Relaxed structures from a DFT study of Zn on C's site in C (Fd-3m)

They can include metastable forms, forms that only their symmetry keeps from distorting, and reference structures, such as a clean host or a free molecule. Many lattices were held, and may come from another functional.

A supercell with the defect (63 C and 1 Zn atoms, charge +1, net moment 3 μB), relaxed in r2SCAN:
64
Lattice="0 0 7.1222 0 -7.1222 0 7.1222 0 0" pbc="T T T"
Zn 0.445 -6.677 0.445
C 4.007 -6.677 0.445
C 2.25 -4.872 0.437
C 0.446 -3.116 0.445
C 4.007 -3.116 0.445
C 5.763 -1.36 0.437
C 5.763 -4.872 0.453
C 2.25 -1.36 0.453
C 3.121 -5.789 1.333
C 1.334 -4.001 1.333
C 4.876 -3.986 1.339
C 3.137 -2.246 1.339
C 6.68 -2.231 1.333
C 4.892 -0.443 1.333
C 6.52 -5.629 1.493
C 1.493 -0.602 1.493
C 2.25 -6.685 2.25
C 4.001 -4.894 2.228
C 2.228 -3.122 2.228
C 5.785 -3.11 2.228
C 0.454 -1.36 2.25
C 4.012 -1.338 2.228
C 5.763 -6.669 2.25
C 0.437 -4.872 2.25
C 1.334 -5.789 3.121
C 4.876 -5.784 3.137
C 3.115 -4.007 3.115
C 6.674 -3.986 3.137
C 1.339 -2.246 3.137
C 4.898 -2.225 3.115
C 3.137 -0.448 3.137
C 6.68 -0.443 3.121
C 0.446 -6.677 4.006
C 4.007 -6.677 4.006
C 2.228 -4.894 4.001
C 5.785 -4.894 4.012
C 0.446 -3.116 4.006
C 4.007 -3.116 4.006
C 2.228 -1.338 4.012
C 5.785 -1.338 4.001
C 3.137 -5.784 4.876
C 6.68 -5.789 4.891
C 1.339 -3.986 4.876
C 4.898 -4.007 4.898
C 3.115 -2.225 4.898
C 6.674 -2.246 4.876
C 1.334 -0.443 4.891
C 4.876 -0.448 4.876
C 2.25 -6.669 5.762
C 5.763 -6.685 5.762
C 0.454 -4.872 5.762
C 4.012 -4.894 5.785
C 2.228 -3.11 5.785
C 5.785 -3.122 5.785
C 0.437 -1.36 5.762
C 4.001 -1.338 5.785
C 1.493 -5.63 6.52
C 6.52 -0.603 6.52
C 4.892 -5.789 6.679
C 3.137 -3.986 6.674
C 6.68 -4.001 6.679
C 1.334 -2.231 6.679
C 4.876 -2.246 6.674
C 3.121 -0.443 6.679

A supercell with the defect (215 C and 1 Zn atoms, charge +1, net moment 3 μB), relaxed in r2SCAN:
216
Lattice="0 0 10.6834 0 -10.6834 0 10.6834 0 0" pbc="T T T"
Zn 0.447 -10.24 0.444
C 4.012 -10.238 0.445
C 7.561 -10.238 0.445
C 5.787 -8.455 0.445
C 2.255 -8.428 0.435
C 0.445 -6.671 0.445
C 4.02 -6.664 0.445
C 7.555 -6.664 0.446
C 2.228 -4.896 0.445
C 5.787 -4.897 0.446
C 9.346 -4.897 0.445
C 0.445 -3.122 0.445
C 4.019 -3.129 0.446
C 7.554 -3.129 0.445
C 9.318 -1.365 0.435
C 5.787 -1.338 0.445
C 9.319 -8.429 0.454
C 2.255 -1.364 0.456
C 3.127 -9.35 1.334
C 6.673 -9.346 1.337
C 1.334 -7.557 1.334
C 4.899 -7.564 1.336
C 8.427 -7.537 1.342
C 3.119 -5.784 1.336
C 6.671 -5.781 1.337
C 10.236 -5.782 1.337
C 1.337 -4.011 1.338
C 4.903 -4.012 1.337
C 8.454 -4.009 1.336
C 3.146 -2.256 1.342
C 6.674 -2.229 1.336
C 10.24 -2.236 1.334
C 4.901 -0.447 1.338
C 8.447 -0.444 1.334
C 10.077 -9.187 1.496
C 1.494 -0.604 1.496
C 5.787 -10.238 2.228
C 4.009 -8.457 2.227
C 7.555 -8.452 2.232
C 2.227 -6.675 2.227
C 5.785 -6.674 2.228
C 9.342 -6.665 2.232
C 0.445 -4.897 2.228
C 4.009 -4.898 2.228
C 7.565 -4.895 2.228
C 2.232 -3.129 2.232
C 5.789 -3.119 2.228
C 9.347 -3.119 2.227
C 4.019 -1.342 2.232
C 7.565 -1.337 2.227
C 2.255 -10.248 2.255
C 9.319 -10.229 2.254
C 0.436 -8.429 2.254
C 0.455 -1.365 2.255
C 1.334 -9.35 3.127
C 4.899 -9.347 3.119
C 8.427 -9.341 3.146
C 3.116 -7.568 3.116
C 6.671 -7.563 3.121
C 10.231 -7.537 3.146
C 1.336 -5.784 3.119
C 4.896 -5.787 3.117
C 8.453 -5.78 3.121
C 3.121 -4.013 3.121
C 6.677 -4.006 3.117
C 10.238 -4.009 3.119
C 1.343 -2.256 3.147
C 4.903 -2.231 3.121
C 8.458 -2.225 3.116
C 3.147 -0.453 3.147
C 6.675 -0.445 3.119
C 10.24 -0.444 3.127
C 0.445 -10.238 4.013
C 4.02 -10.238 4.019
C 7.555 -10.238 4.019
C 2.227 -8.457 4.009
C 5.785 -8.456 4.009
C 9.342 -8.452 4.019
C 0.445 -6.664 4.019
C 4.007 -6.677 4.006
C 7.565 -6.675 4.009
C 2.228 -4.899 4.009
C 5.787 -4.897 4.007
C 9.346 -4.895 4.009
C 0.445 -3.129 4.019
C 4.009 -3.118 4.009
C 7.567 -3.116 4.006
C 2.232 -1.342 4.019
C 5.789 -1.338 4.009
C 9.347 -1.337 4.009
C 3.119 -9.347 4.899
C 6.671 -9.347 4.902
C 10.236 -9.346 4.901
C 1.336 -7.564 4.899
C 4.896 -7.566 4.896
C 8.453 -7.563 4.903
C 3.118 -5.787 4.896
C 6.676 -5.786 4.898
C 10.237 -5.781 4.902
C 1.337 -4.012 4.903
C 4.898 -4.008 4.898
C 8.456 -4.006 4.896
C 3.121 -2.23 4.903
C 6.677 -2.227 4.896
C 10.238 -2.229 4.899
C 1.337 -0.447 4.901
C 4.903 -0.447 4.903
C 8.454 -0.445 4.899
C 2.228 -10.238 5.787
C 5.787 -10.237 5.787
C 9.346 -10.238 5.787
C 0.445 -8.455 5.787
C 4.009 -8.456 5.785
C 7.565 -8.456 5.788
C 2.228 -6.674 5.785
C 5.787 -6.676 5.787
C 9.346 -6.674 5.788
C 0.444 -4.897 5.787
C 4.007 -4.897 5.787
C 7.566 -4.897 5.787
C 2.228 -3.119 5.789
C 5.787 -3.117 5.787
C 9.346 -3.119 5.785
C 0.445 -1.338 5.787
C 4.009 -1.338 5.789
C 7.565 -1.338 5.785
C 1.337 -9.346 6.673
C 4.903 -9.347 6.671
C 8.454 -9.347 6.675
C 3.121 -7.563 6.67
C 6.677 -7.566 6.677
C 10.238 -7.564 6.675
C 1.337 -5.781 6.671
C 4.898 -5.786 6.676
C 8.456 -5.787 6.677
C 3.118 -4.006 6.678
C 6.676 -4.008 6.676
C 10.237 -4.012 6.671
C 1.336 -2.229 6.675
C 4.896 -2.227 6.678
C 8.453 -2.231 6.67
C 3.119 -0.445 6.675
C 6.671 -0.447 6.671
C 10.236 -0.447 6.673
C 0.445 -10.238 7.561
C 4.019 -10.238 7.554
C 7.554 -10.238 7.554
C 2.232 -8.451 7.555
C 5.789 -8.456 7.564
C 9.347 -8.457 7.565
C 0.445 -6.664 7.554
C 4.009 -6.675 7.565
C 7.567 -6.677 7.567
C 2.228 -4.895 7.565
C 5.787 -4.897 7.566
C 9.346 -4.898 7.564
C 0.445 -3.129 7.554
C 4.006 -3.116 7.567
C 7.565 -3.118 7.565
C 2.227 -1.336 7.565
C 5.785 -1.338 7.565
C 9.342 -1.342 7.555
C 3.146 -9.341 8.427
C 10.24 -9.35 8.447
C 1.343 -7.537 8.427
C 10.232 -2.256 8.427
C 8.427 -0.453 8.427
C 1.333 -0.443 8.447
C 6.674 -9.347 8.455
C 4.903 -7.563 8.453
C 8.458 -7.568 8.458
C 3.121 -5.78 8.453
C 6.677 -5.787 8.456
C 10.238 -5.784 8.455
C 1.336 -4.009 8.455
C 4.896 -4.006 8.456
C 8.453 -4.013 8.453
C 3.115 -2.225 8.458
C 6.67 -2.23 8.453
C 4.899 -0.445 8.455
C 2.255 -10.227 9.319
C 5.787 -10.238 9.346
C 9.318 -10.248 9.319
C 4.019 -8.451 9.341
C 7.565 -8.457 9.347
C 0.455 -8.428 9.319
C 2.232 -6.664 9.341
C 5.789 -6.674 9.346
C 9.347 -6.675 9.347
C 0.445 -4.896 9.346
C 4.009 -4.895 9.346
C 7.565 -4.899 9.346
C 2.227 -3.118 9.347
C 5.785 -3.119 9.346
C 9.342 -3.129 9.341
C 0.434 -1.364 9.319
C 4.008 -1.336 9.347
C 7.555 -1.342 9.341
C 1.494 -9.187 10.079
C 10.077 -0.604 10.079
C 4.901 -9.346 10.236
C 8.447 -9.35 10.24
C 6.675 -7.564 10.238
C 10.24 -7.557 10.24
C 3.147 -7.537 10.231
C 1.337 -5.782 10.236
C 4.903 -5.781 10.236
C 8.454 -5.784 10.238
C 3.119 -4.009 10.238
C 6.671 -4.012 10.236
C 10.236 -4.011 10.236
C 8.427 -2.256 10.231
C 1.333 -2.236 10.24
C 4.899 -2.229 10.238
C 3.126 -0.443 10.24
C 6.672 -0.447 10.236

A supercell with the defect (63 C and 1 Zn atoms, charge +1, net moment 3 μB), relaxed in HSE06 with r2SCAN's correction to the forces for the k-mesh:
64
Lattice="0 0 7.0868 0 -7.0868 0 7.0868 0 0" pbc="T T T"
Zn 0.443 -6.644 0.443
C 3.987 -6.645 0.442
C 2.241 -4.848 0.436
C 5.733 -4.847 0.449
C 0.444 -3.101 0.442
C 3.987 -3.101 0.442
C 2.241 -1.355 0.449
C 5.734 -1.355 0.435
C 3.104 -5.759 1.328
C 1.326 -3.98 1.328
C 4.851 -3.965 1.333
C 3.12 -2.234 1.333
C 6.645 -2.219 1.328
C 4.866 -0.44 1.328
C 6.482 -5.596 1.49
C 1.489 -0.603 1.491
C 2.241 -6.651 2.239
C 5.733 -6.638 2.239
C 3.982 -4.871 2.216
C 0.437 -4.847 2.239
C 2.218 -3.107 2.216
C 5.757 -3.096 2.216
C 0.45 -1.355 2.239
C 3.992 -1.332 2.216
C 1.326 -5.759 3.106
C 4.851 -5.754 3.122
C 3.099 -3.986 3.1
C 6.64 -3.965 3.122
C 1.331 -2.234 3.122
C 4.872 -2.213 3.1
C 3.12 -0.445 3.122
C 6.645 -0.44 3.106
C 0.444 -6.645 3.985
C 3.987 -6.645 3.986
C 2.218 -4.871 3.98
C 5.757 -4.871 3.991
C 0.444 -3.101 3.986
C 3.987 -3.101 3.985
C 2.218 -1.332 3.991
C 5.757 -1.332 3.98
C 3.12 -5.754 4.852
C 6.645 -5.759 4.868
C 1.331 -3.965 4.852
C 4.872 -3.986 4.874
C 3.099 -2.213 4.874
C 6.64 -2.234 4.852
C 1.326 -0.44 4.868
C 4.851 -0.445 4.852
C 5.734 -6.651 5.732
C 2.241 -6.638 5.731
C 0.45 -4.848 5.732
C 0.437 -1.355 5.731
C 3.992 -4.871 5.755
C 2.218 -3.096 5.755
C 5.757 -3.107 5.755
C 3.982 -1.332 5.755
C 1.489 -5.596 6.483
C 6.482 -0.603 6.483
C 4.866 -5.759 6.647
C 3.12 -3.965 6.641
C 6.645 -3.981 6.647
C 1.326 -2.219 6.646
C 4.851 -2.234 6.641
C 3.105 -0.44 6.646

A supercell with the defect (63 C and 1 Zn atoms, charge +1, net moment 3 μB), relaxed in PBEsol with r2SCAN's correction to the forces for the k-mesh:
64
Lattice="0 0 7.1099 0 -7.1099 0 7.1099 0 0" pbc="T T T"
Zn 0.447 -6.668 0.442
C 4 -6.666 0.444
C 2.247 -4.864 0.437
C 0.445 -3.111 0.444
C 4 -3.111 0.444
C 5.753 -1.358 0.437
C 5.754 -4.866 0.451
C 2.247 -1.358 0.45
C 3.115 -5.778 1.332
C 1.33 -3.993 1.332
C 4.867 -3.978 1.338
C 3.13 -2.242 1.338
C 6.667 -2.226 1.332
C 4.882 -0.442 1.332
C 6.51 -5.621 1.488
C 1.49 -0.601 1.492
C 2.247 -6.673 2.246
C 5.754 -6.659 2.244
C 0.438 -4.866 2.244
C 3.995 -4.887 2.223
C 2.225 -3.116 2.223
C 5.776 -3.107 2.223
C 0.452 -1.358 2.246
C 4.005 -1.336 2.223
C 1.33 -5.778 3.116
C 4.867 -5.772 3.132
C 3.109 -4 3.11
C 6.661 -3.978 3.132
C 1.336 -2.242 3.132
C 4.888 -2.22 3.11
C 3.131 -0.447 3.132
C 6.666 -0.442 3.116
C 0.445 -6.666 3.999
C 4 -6.666 3.999
C 2.225 -4.887 3.994
C 5.776 -4.887 4.003
C 0.445 -3.111 3.999
C 4 -3.111 3.999
C 2.225 -1.336 4.004
C 5.775 -1.336 3.994
C 3.13 -5.772 4.868
C 6.667 -5.778 4.884
C 1.336 -3.978 4.868
C 4.888 -4 4.89
C 3.109 -2.22 4.89
C 6.661 -2.242 4.868
C 1.33 -0.441 4.884
C 4.866 -0.447 4.868
C 2.247 -6.659 5.752
C 5.753 -6.673 5.752
C 0.452 -4.864 5.752
C 4.005 -4.887 5.774
C 2.225 -3.106 5.774
C 5.775 -3.116 5.774
C 0.438 -1.358 5.752
C 3.995 -1.336 5.774
C 1.49 -5.618 6.509
C 6.506 -0.601 6.509
C 4.882 -5.778 6.668
C 3.131 -3.978 6.663
C 6.666 -3.993 6.668
C 1.33 -2.226 6.668
C 4.866 -2.242 6.662
C 3.115 -0.441 6.668
